Hexagonal Li2SrHfGe2 from first principles

The starting structure is that of LiSmGe (P-62m), with Sm replaced by equal parts of Sr and Hf in one ordered arrangement.

GPAW relaxed the cell in PBE, with GPAW's PBE PAW data sets, plane waves to 450 eV, Gaussian smearing of 0.02 eV. A copy was also relaxed with the machine-learned potential PET-MAD-S 1.6+D3(BJ).

Computing times, on virtual CPUs of a shared server
Method | k-points | One run
PBE (GPAW) | 4×4×3 | 2.1 min on 2 CPUs
r2SCAN (GPAW) | 4×4×3 | 5 min on 2 CPUs
PET-MAD-S 1.6+D3(BJ) | n/a | under 1 s on 1 CPU
One run is the wall time to compute the 18-atom cell from scratch, at fixed geometry with those k-points, plus any analysis of its bands, orbitals and charges, which differs between methods.

Property | Method and value
Formation energy (eV/atom) | PBE gives −0.459, PET-MAD-S 1.6+D3(BJ) gives −0.572
Volume per atom (Å³) | PBE gives 20.52, PET-MAD-S 1.6+D3(BJ) gives 19.80
Bulk modulus (GPa) | PET-MAD-S 1.6+D3(BJ) gives 57
Highest TO phonon at Γ (cm⁻¹) | PBE gives 423, PET-MAD-S 1.6+D3(BJ) gives 423

It has no band gap in PBE.

At 0 K, PBE finds no imaginary vibration at the zone centre.

data_Li2SrHfGe2
_symmetry_space_group_name_H-M 'P-62m'
_symmetry_Int_Tables_number 189
_cell_length_a 6.93
_cell_length_b 6.93
_cell_length_c 8.878
_cell_angle_alpha 90
_cell_angle_beta 90
_cell_angle_gamma 120
loop_
_atom_site_label
_atom_site_fract_x
_atom_site_fract_y
_atom_site_fract_z
Li1 0 0.2311 0.2635
Ge1 0.3333 0.6667 0.285
Ge2 0 0 0
Ge3 0 0 0.5
Sr1 0 0.5607 0
Hf1 0 0.5579 0.5